Relaxed structures: Re2SiGe

Films of Re2SiGe with (100) faces were cut to different thicknesses. Each has the bulk's composition, and bare surfaces. The in-plane lattice was held at the bulk's, and all atoms relaxed.

The (100) surface of Re2SiGe (P21), 4.8 Å film, relaxed in PBEsol (VASP):
8
Lattice="4.8242 0 0 0 4.8305 0 0 0 16.4902" pbc="T T F"
Ge 1.674 0.07 6.441
Si 3.136 2.485 6.781
Re 0.718 2.485 7.338
Re 4.121 0.07 7.53
Re 1.709 0.07 8.96
Re 3.13 2.485 9.153
Si 0.724 2.485 9.71
Ge 4.086 0.07 10.049

The (100) surface of Re2SiGe (P21), 9.6 Å film, relaxed in PBEsol (VASP):
16
Lattice="4.8242 0 0 0 4.8305 0 0 0 21.3117" pbc="T T F"
Ge 1.687 4.181 6.365
Re 0.71 1.787 6.835
Si 3.155 2.086 7.25
Re 4.111 4.385 7.562
Re 1.767 0.707 8.788
Si 0.756 3.079 9.006
Ge 4.06 0.552 9.876
Re 3.049 3.066 10.065
Re 0.637 1.974 11.247
Ge 1.648 4.488 11.436
Si 3.168 1.961 12.305
Re 4.179 4.333 12.524
Re 1.699 0.655 13.75
Si 0.743 2.954 14.061
Re 3.122 3.253 14.477
Ge 4.1 0.859 14.947

The (100) surface of Re2SiGe (P21), 14.5 Å film, relaxed in PBEsol (VASP):
24
Lattice="4.8242 0 0 0 4.8305 0 0 0 26.1332" pbc="T T F"
Ge 1.688 4.187 6.332
Re 0.676 1.8 6.832
Si 3.136 2.137 7.333
Re 4.117 4.442 7.537
Re 1.759 0.696 8.787
Si 0.728 3.074 8.988
Ge 4.055 0.538 9.881
Re 3.044 3.037 9.981
Re 0.648 1.968 11.243
Ge 1.697 4.487 11.415
Si 3.186 2.122 12.313
Re 4.209 4.371 12.439
Re 1.797 0.74 13.694
Si 0.774 2.988 13.82
Ge 4.109 0.623 14.718
Re 3.06 3.142 14.89
Re 0.632 2.073 16.152
Ge 1.643 4.572 16.253
Si 3.14 2.036 17.145
Re 4.171 4.414 17.347
Re 1.705 0.668 18.597
Si 0.724 2.973 18.8
Re 3.089 3.311 19.301
Ge 4.1 0.923 19.801
